Relaxed structures: MgZrSn

The outermost plane of Sn on both faces of a (001) film of MgZrSn was replaced by Si, Ge or Pb. The film has 6 atoms in its cell. They relaxed, at the in-plane lattice that an earlier step gave it.

A (001) film of MgZrSn, about 8 Å thick (on the ordered crystal's own axes), relaxed in PBEsol (our DFT code):
6
Lattice="4.0954 0 0 0 4.0954 0 0 0 18.4877" pbc="T T F"
Sn 2.048 0 6.561
Zr 0 2.048 6.676
Mg 0 0 9.244
Mg 2.048 2.048 9.244
Zr 2.048 0 11.811
Sn 0 2.048 11.927

A (001) film of MgZrSn, about 8 Å thick (on the ordered crystal's own axes), relaxed in r2SCAN (VASP):
6
Lattice="4.0954 0 0 0 4.0954 0 0 0 18.4877" pbc="T T F"
Sn 2.048 0 6.557
Zr 0 2.048 6.644
Mg 0 0 9.244
Mg 2.048 2.048 9.244
Zr 2.048 0 11.843
Sn 0 2.048 11.931

A (001) film of MgZrSn, about 8 Å thick (on the ordered crystal's own axes), relaxed in TM (VASP):
6
Lattice="4.0954 0 0 0 4.0954 0 0 0 18.4877" pbc="T T F"
Sn 2.048 0 6.489
Zr 0 2.048 6.663
Mg 0 0 9.244
Mg 2.048 2.048 9.244
Zr 2.048 0 11.825
Sn 0 2.048 11.998

A (001) film of MgZrSn, about 8 Å thick (on the ordered crystal's own axes), relaxed in LDA (CP2K):
6
Lattice="4.0954 0 0 0 4.0954 0 0 0 18.4877" pbc="T T F"
Sn 2.048 0 6.548
Zr 0 2.048 6.687
Mg 0 0 9.244
Mg 2.048 2.048 9.244
Zr 2.048 0 11.801
Sn 0 2.048 11.94

A (001) film of MgZrSn, about 8 Å thick (on the ordered crystal's own axes), with Si for the outermost Sn, relaxed in PBEsol (our DFT code):
6
Lattice="4.0954 0 0 0 4.0954 0 0 0 18.3669" pbc="T T F"
Zr 0 2.048 6.697
Si 2.048 0 6.899
Mg 0 0 9.183
Mg 2.048 2.048 9.183
Si 0 2.048 11.468
Zr 2.048 0 11.67

A (001) film of MgZrSn, about 8 Å thick (on the ordered crystal's own axes), with Si for the outermost Sn, relaxed in r2SCAN (VASP):
6
Lattice="4.0954 0 0 0 4.0954 0 0 0 18.3669" pbc="T T F"
Zr 0 2.048 6.668
Si 2.048 0 6.88
Mg 0 0 9.183
Mg 2.048 2.048 9.183
Si 0 2.048 11.487
Zr 2.048 0 11.699

A (001) film of MgZrSn, about 8 Å thick (on the ordered crystal's own axes), with Si for the outermost Sn, relaxed in TM (VASP):
6
Lattice="4.0954 0 0 0 4.0954 0 0 0 18.3669" pbc="T T F"
Zr 0 2.048 6.705
Si 2.048 0 6.929
Mg 0 0 9.183
Mg 2.048 2.048 9.183
Si 0 2.048 11.438
Zr 2.048 0 11.661

A (001) film of MgZrSn, about 8 Å thick (on the ordered crystal's own axes), with Si for the outermost Sn, relaxed in LDA (CP2K):
6
Lattice="4.0954 0 0 0 4.0954 0 0 0 18.3669" pbc="T T F"
Zr 0 2.048 6.705
Si 2.048 0 6.847
Mg 0 0 9.183
Mg 2.048 2.048 9.183
Si 0 2.048 11.52
Zr 2.048 0 11.662

A (001) film of MgZrSn, about 8 Å thick (on the ordered crystal's own axes), with Ge for the outermost Sn, relaxed in PBEsol (our DFT code):
6
Lattice="4.0954 0 0 0 4.0954 0 0 0 18.3669" pbc="T T F"
Zr 0 2.048 6.675
Ge 2.048 0 6.802
Mg 0 0 9.183
Mg 2.048 2.048 9.183
Ge 0 2.048 11.565
Zr 2.048 0 11.691

A (001) film of MgZrSn, about 8 Å thick (on the ordered crystal's own axes), with Ge for the outermost Sn, relaxed in r2SCAN (VASP):
6
Lattice="4.0954 0 0 0 4.0954 0 0 0 18.3669" pbc="T T F"
Zr 0 2.048 6.651
Ge 2.048 0 6.801
Mg 0 0 9.183
Mg 2.048 2.048 9.183
Ge 0 2.048 11.565
Zr 2.048 0 11.716

A (001) film of MgZrSn, about 8 Å thick (on the ordered crystal's own axes), with Ge for the outermost Sn, relaxed in LDA (CP2K):
6
Lattice="4.0954 0 0 0 4.0954 0 0 0 18.3669" pbc="T T F"
Zr 0 2.048 6.685
Ge 2.048 0 6.766
Mg 0 0 9.183
Mg 2.048 2.048 9.183
Ge 0 2.048 11.601
Zr 2.048 0 11.682

A (001) film of MgZrSn, about 8 Å thick (on the ordered crystal's own axes), with Pb for the outermost Sn, relaxed in PBEsol (our DFT code):
6
Lattice="4.0954 0 0 0 4.0954 0 0 0 18.3669" pbc="T T F"
Pb 2.048 0 6.395
Zr 0 2.048 6.613
Mg 0 0 9.183
Mg 2.048 2.048 9.183
Zr 2.048 0 11.754
Pb 0 2.048 11.972

A (001) film of MgZrSn, about 8 Å thick (on the ordered crystal's own axes), with Pb for the outermost Sn, relaxed in r2SCAN (VASP):
6
Lattice="4.0954 0 0 0 4.0954 0 0 0 18.3669" pbc="T T F"
Pb 2.048 0 6.364
Zr 0 2.048 6.579
Mg 0 0 9.183
Mg 2.048 2.048 9.183
Zr 2.048 0 11.788
Pb 0 2.048 12.003

A (001) film of MgZrSn, about 8 Å thick (on the ordered crystal's own axes), with Pb for the outermost Sn, relaxed in TM (VASP):
6
Lattice="4.0954 0 0 0 4.0954 0 0 0 18.3669" pbc="T T F"
Pb 2.048 0 6.399
Zr 0 2.048 6.622
Mg 0 0 9.183
Mg 2.048 2.048 9.183
Zr 2.048 0 11.745
Pb 0 2.048 11.968

A (001) film of MgZrSn, about 8 Å thick (on the ordered crystal's own axes), with Pb for the outermost Sn, relaxed in LDA (CP2K):
6
Lattice="4.0954 0 0 0 4.0954 0 0 0 18.3669" pbc="T T F"
Pb 2.048 0 6.413
Zr 0 2.048 6.619
Mg 0 0 9.183
Mg 2.048 2.048 9.183
Zr 2.048 0 11.748
Pb 0 2.048 11.954
